Crystal record: Ag3AuSe2 (R-3c)

This crystal was derived from Na3AuS2 (R-3c) by replacing S by Se, then replacing Na by Ag.

We optimised the atoms and lattice with plane-wave r2SCAN in our DFT code, keeping the symmetry. We then ran G0W0@HSE06 (VASP) on the result. For comparison we relaxed it with PBEsol (our DFT code).

Computing times, on virtual CPUs of a shared AMD EPYC server
Method | k-points | One run
r2SCAN (our DFT code) | 4×4×4 | 52 s on 1 CPU
PBEsol (our DFT code) | 4×4×4 | 27 s on 1 CPU
MS2 (GPAW) | 4×4×4 | not given
MS-B86bl (VASP) | 4×4×4 | not given
ωB97X (VASP) | 2×2×2 | not given
HSE06 (VASP) | 2×2×2 | not given
G0W0@HSE06 (VASP) | 2×2×2 | not given
evGW@r2SCAN (VASP) | 2×2×2 | not given
One run is the wall time to compute the 12-atom cell from scratch, at fixed geometry with those k-points, plus any analysis of its bands, orbitals and charges, which differs between methods.

A machine-learned potential finds that this structure, once disturbed, distorts and gains at least 52 meV per atom. The G0W0@HSE06 gap is rough, as its basis and k-mesh aren't fully converged.

Band gap (eV): r2SCAN gives 0.47, G0W0@HSE06 gives 0.99, PBEsol gives 0.00
Formation energy (eV/atom): r2SCAN gives −0.100, PBEsol gives 0.009
Volume per atom (Å³): r2SCAN gives 21.90, PBEsol gives 20.85
Harmonic-mean electron mass (m_e): r2SCAN gives 0.217

In r2SCAN the valence edge is mainly Se p and Ag d. evGW@r2SCAN tends to overestimate gaps. The self-consistent evGW@r2SCAN in the program VASP gives a band gap of 0.86 eV. ωB97X typically makes a semiconductor's gap 4.2 eV too wide. The hybrid ωB97X in the program VASP disagrees on the band gap, giving 5.28 eV.

A sample of this composition has been made, with a cell that fits I4132 (“Mössbauer spectroscopy of the Ag-Au chalcogenides petzite, fischesserite and uytenbogaardtite”, 1992).

At 0 K, r2SCAN finds it unstable, with imaginary vibration at the zone centre (down to 31i cm⁻¹).

data_Ag3AuSe2
_symmetry_space_group_name_H-M 'R-3c'
_symmetry_Int_Tables_number 167
_cell_length_a 7.372
_cell_length_b 7.372
_cell_length_c 16.753
_cell_angle_alpha 90
_cell_angle_beta 90
_cell_angle_gamma 120
loop_
_atom_site_label
_atom_site_fract_x
_atom_site_fract_y
_atom_site_fract_z
Ag1 0 0.3078 0.25
Se1 0 0 0.1476
Au1 0 0 0